CaMgRh2Si2 (P-3m1)

CaMgRh2Si2 was modelled from CaMgPd2Si2 (P-3m1) by replacing Pd by Rh.

How was it computed?
VASP relaxed the cell in r2SCAN, with PBE PAW potentials (Mg, Si, Ca_sv, Rh_pv), a 450 eV cutoff, Gaussian smearing of 0.1 eV. A copy was also relaxed with PBEsol (VASP) and the machine-learned potential PET-OMat-S.

Computing times, on virtual CPUs of a shared Intel Xeon server
Method | k-points | One run
r2SCAN (VASP) | 10×10×5 | not given
PBEsol (VASP) | 10×10×5 | not given
mBEEF (VASP) | 10×10×5 | not given
PET-OMat-S | n/a | under 1 s on 1 CPU
PBEsol+DMFT (w2dynamics) | 12×12×6 | 6.4 min on 8 CPUs
One run is the wall time to compute the 6-atom cell from scratch, at fixed geometry with those k-points, plus any analysis of its bands, orbitals and charges, which differs between methods. DMFT's k-points and times are for primitive cells, which can have fewer atoms, and one run covers its bands and all the iterations of its loop.

The density of states is a broadened average over interpolated bands, and can be 20% or more from the value at the Fermi level itself.

Where are the atoms?
The crystal is trigonal (P-3m1). Its primitive cell in extended XYZ format, in Å:
6
Lattice="2.0986 0 3.6349 2.0986 0 -3.6349 0 6.9119 0" pbc="T T T"
Mg 0 3.456 0
Si 2.099 4.923 -1.212
Si 2.099 1.989 1.212
Ca 0 0 0
Rh 2.099 2.496 -1.212
Rh 2.099 4.416 1.212

What does the calculation predict?
Formation energy (eV/atom): r2SCAN gives −0.785, PBEsol gives −0.750, PET-OMat-S gives −0.728
Volume per atom (Å³): r2SCAN gives 17.58, PBEsol gives 17.20, PET-OMat-S gives 17.78
Bulk modulus (GPa): PET-OMat-S gives 85
Density of states at E_F (states/eV per atom): r2SCAN gives 0.54, PBEsol gives 0.57

It has no band gap in r2SCAN, and the states at the Fermi level are mainly Rh d. Dynamical mean-field theory (PBEsol+DMFT in w2dynamics; U = 4.5 eV and J = 0.67 eV on Rh d) describes the paramagnet at 600 K. Such results depend on U and J. The paramagnet is a Fermi liquid. It has a mass enhancement of 1.0 and no large unscreened d moment.

What is known of its stability?
At 0 K, PET-OMat-S finds no imaginary vibration in a supercell of 48 atoms.